Relaxed structures: Ti3Cr2C2N3

One point defect at a time was put into Ti3Cr2C2N3: N vacancy (next to 3 Cr and 3 Ti); N vacancy (next to 6 Ti); Ti vacancy (next to 3 C and 3 N). The perfect cell has 40 atoms. Its lattice was held, and the atoms relaxed.

A neutral N vacancy (next to 3 Cr and 3 Ti) in Ti3Cr2C2N3 (R-3m), 40-atom cell, spin-polarized, relaxed in r2SCAN:
{"group": "R3m", "cell": {"a": 6.031, "c": 36.024}, "sites": [["C", "3a", 0, 0, 0.4025], ["C", "3a", 0, 0, 0.5968], ["C", "9b", 0.0002, 0.5001, 0.4021], ["C", "9b", 0.1676, 0.3351, 0.9306], ["Cr", "3a", 0, 0, 0.0992], ["Cr", "3a", 0, 0, 0.9008], ["Cr", "9b", 0.0006, 0.5003, 0.0993], ["Cr", "9b", 0.1687, 0.3373, 0.2347], ["N", "3a", 0, 0, 0.8016], ["N", "3a", 0, 0, 0.9999], ["N", "9b", 0, 0.5, 0], ["N", "9b", 0.003, 0.5015, 0.8022], ["N", "9b", 0.1667, 0.3335, 0.532], ["Ti", "3a", 0, 0, 0.2975], ["Ti", "3a", 0, 0, 0.5019], ["Ti", "3a", 0, 0, 0.7019], ["Ti", "9b", 0.0111, 0.5055, 0.4989], ["Ti", "9b", 0.1667, 0.3335, 0.0351], ["Ti", "9b", 0.1677, 0.3354, 0.6316]]}

A neutral N vacancy (next to 3 Cr and 3 Ti) in Ti3Cr2C2N3 (R-3m), 40-atom cell, spin-polarized, relaxed in PBEsol (doubtful):
{"group": "R3m", "cell": {"a": 5.948, "c": 35.439}, "sites": [["C", "3a", 0, 0, 0.4037], ["C", "3a", 0, 0, 0.5975], ["C", "9b", 0.1667, 0.3335, 0.7368], ["C", "9b", 0.1688, 0.3377, 0.9292], ["Cr", "3a", 0, 0, 0.0976], ["Cr", "3a", 0, 0, 0.9004], ["Cr", "9b", 0.0013, 0.5006, 0.0999], ["Cr", "9b", 0.1756, 0.3512, 0.2344], ["N", "3a", 0, 0, 0.8015], ["N", "3a", 0, 0, 0.9998], ["N", "9b", 0.0006, 0.5003, 0], ["N", "9b", 0.0008, 0.5004, 0.1992], ["N", "9b", 0.004, 0.502, 0.8018], ["Ti", "3a", 0, 0, 0.2966], ["Ti", "3a", 0, 0, 0.4998], ["Ti", "3a", 0, 0, 0.7028], ["Ti", "9b", 0.0088, 0.5044, 0.4987], ["Ti", "9b", 0.1667, 0.3334, 0.0355], ["Ti", "9b", 0.1678, 0.3356, 0.6315]]}

A neutral N vacancy (next to 6 Ti) in Ti3Cr2C2N3 (R-3m), 40-atom cell, spin-polarized, relaxed in r2SCAN:
{"group": "R-3m", "cell": {"a": 6.031, "c": 36.024}, "sites": [["C", "6c", 0, 0, 0.4018], ["C", "18h", 0.0004, 0.5002, 0.5982], ["Cr", "6c", 0, 0, 0.0983], ["Cr", "18h", 0.0021, 0.501, 0.9005], ["N", "6c", 0, 0, 0.1991], ["N", "9e", 0, 0.5, 0], ["N", "18h", 0.0001, 0.5001, 0.8016], ["Ti", "3b", 0, 0, 0.5], ["Ti", "6c", 0, 0, 0.2986], ["Ti", "9d", 0, 0.5, 0.5], ["Ti", "18h", 0.01, 0.505, 0.2974]]}

A neutral N vacancy (next to 6 Ti) in Ti3Cr2C2N3 (R-3m), 40-atom cell, spin-polarized, relaxed in PBEsol:
{"group": "R-3m", "cell": {"a": 5.948, "c": 35.439}, "sites": [["C", "6c", 0, 0, 0.4032], ["C", "18h", 0.0008, 0.5004, 0.5971], ["Cr", "6c", 0, 0, 0.0978], ["Cr", "18h", 0.0038, 0.5019, 0.9003], ["N", "6c", 0, 0, 0.1998], ["N", "9e", 0, 0.5, 0], ["N", "18h", 0.0007, 0.5003, 0.801], ["Ti", "3b", 0, 0, 0.5], ["Ti", "6c", 0, 0, 0.2984], ["Ti", "9d", 0, 0.5, 0.5], ["Ti", "18h", 0.0102, 0.5051, 0.2971]]}

A neutral Ti vacancy (next to 3 C and 3 N) in Ti3Cr2C2N3 (R-3m), 40-atom cell, spin-polarized, relaxed in r2SCAN:
{"group": "R3m", "cell": {"a": 6.031, "c": 36.024}, "sites": [["C", "3a", 0, 0, 0.4021], ["C", "3a", 0, 0, 0.5985], ["C", "9b", 0.0028, 0.5014, 0.5978], ["C", "9b", 0.1691, 0.3382, 0.7362], ["Cr", "3a", 0, 0, 0.1008], ["Cr", "3a", 0, 0, 0.9016], ["Cr", "9b", 0.1671, 0.3341, 0.2347], ["Cr", "9b", 0.171, 0.3419, 0.43], ["N", "3a", 0, 0, 0.0007], ["N", "3a", 0, 0, 0.1985], ["N", "3a", 0, 0, 0.8011], ["N", "9b", 0.0002, 0.5001, 0.1982], ["N", "9b", 0.0136, 0.5068, 0.9984], ["N", "9b", 0.1667, 0.3335, 0.1353], ["Ti", "3a", 0, 0, 0.2984], ["Ti", "3a", 0, 0, 0.4991], ["Ti", "9b", 0.0002, 0.5001, 0.7012], ["Ti", "9b", 0.0003, 0.5002, 0.5], ["Ti", "9b", 0.0061, 0.5031, 0.3005]]}

A neutral Ti vacancy (next to 3 C and 3 N) in Ti3Cr2C2N3 (R-3m), 40-atom cell, spin-polarized, relaxed in PBEsol:
{"group": "R3m", "cell": {"a": 5.948, "c": 35.439}, "sites": [["C", "3a", 0, 0, 0.4049], ["C", "3a", 0, 0, 0.5975], ["C", "9b", 0.0041, 0.502, 0.5969], ["C", "9b", 0.0048, 0.5024, 0.4017], ["Cr", "3a", 0, 0, 0.1042], ["Cr", "3a", 0, 0, 0.9013], ["Cr", "9b", 0.169, 0.3379, 0.2336], ["Cr", "9b", 0.1866, 0.3732, 0.4314], ["N", "3a", 0, 0, 0.0004], ["N", "3a", 0, 0, 0.1995], ["N", "3a", 0, 0, 0.8009], ["N", "9b", 0.0042, 0.5021, 0.8003], ["N", "9b", 0.0045, 0.5023, 0.199], ["N", "9b", 0.0131, 0.5066, 0.9987], ["Ti", "3a", 0, 0, 0.2974], ["Ti", "3a", 0, 0, 0.496], ["Ti", "9b", 0.0007, 0.5004, 0.5018], ["Ti", "9b", 0.005, 0.5025, 0.2999], ["Ti", "9b", 0.1681, 0.3363, 0.0353]]}
